Relaxed structures: SiC

Biaxial strain was applied to SiC in the (0001) plane. Positive strain is tensile. The atoms and the rest of the lattice relaxed, so that the only stress is the imposed one.

SiC (P63mc), -0.5% biaxial strain in the (0001) plane, relaxed in PBEsol (VASP):
{"group": "P6_3mc", "cell": {"a": 3.065, "c": 40.353}, "sites": [["C", "2a", 0, 0, 0.1718], ["C", "2a", 0, 0, 0.2968], ["C", "2a", 0, 0, 0.4219], ["C", "2b", "1/3", "2/3", 0.0469], ["C", "2b", "1/3", "2/3", 0.2344], ["C", "2b", "1/3", "2/3", 0.4843], ["C", "2b", "1/3", "2/3", 0.6093], ["C", "2b", "1/3", "2/3", 0.8595], ["Si", "2a", 0, 0, 0.125], ["Si", "2a", 0, 0, 0.25], ["Si", "2a", 0, 0, 0.3751], ["Si", "2b", "1/3", "2/3", 0], ["Si", "2b", "1/3", "2/3", 0.1875], ["Si", "2b", "1/3", "2/3", 0.4375], ["Si", "2b", "1/3", "2/3", 0.5625], ["Si", "2b", "1/3", "2/3", 0.8125]]}

SiC (P63mc), +0.5% biaxial strain in the (0001) plane, relaxed in PBEsol (VASP):
{"group": "P6_3mc", "cell": {"a": 3.096, "c": 40.268}, "sites": [["C", "2a", 0, 0, 0.1718], ["C", "2a", 0, 0, 0.2969], ["C", "2a", 0, 0, 0.4219], ["C", "2b", "1/3", "2/3", 0.047], ["C", "2b", "1/3", "2/3", 0.2345], ["C", "2b", "1/3", "2/3", 0.4844], ["C", "2b", "1/3", "2/3", 0.6094], ["C", "2b", "1/3", "2/3", 0.8596], ["Si", "2a", 0, 0, 0.1249], ["Si", "2a", 0, 0, 0.2499], ["Si", "2a", 0, 0, 0.375], ["Si", "2b", "1/3", "2/3", 0.1874], ["Si", "2b", "1/3", "2/3", 0.4374], ["Si", "2b", "1/3", "2/3", 0.5625], ["Si", "2b", "1/3", "2/3", 0.8125], ["Si", "2b", "1/3", "2/3", 0.9999]]}

SiC (P63mc), +1% biaxial strain in the (0001) plane, other dimensions held, relaxed in PBEsol (VASP):
{"group": "P6_3mc", "cell": {"a": 3.111, "c": 40.31}, "sites": [["C", "2a", 0, 0, 0.1719], ["C", "2a", 0, 0, 0.2969], ["C", "2a", 0, 0, 0.422], ["C", "2b", "1/3", "2/3", 0.0471], ["C", "2b", "1/3", "2/3", 0.2345], ["C", "2b", "1/3", "2/3", 0.4844], ["C", "2b", "1/3", "2/3", 0.6094], ["C", "2b", "1/3", "2/3", 0.8596], ["Si", "2a", 0, 0, 0.1249], ["Si", "2a", 0, 0, 0.2499], ["Si", "2a", 0, 0, 0.375], ["Si", "2b", "1/3", "2/3", 0.1874], ["Si", "2b", "1/3", "2/3", 0.4374], ["Si", "2b", "1/3", "2/3", 0.5624], ["Si", "2b", "1/3", "2/3", 0.8124], ["Si", "2b", "1/3", "2/3", 0.9999]]}
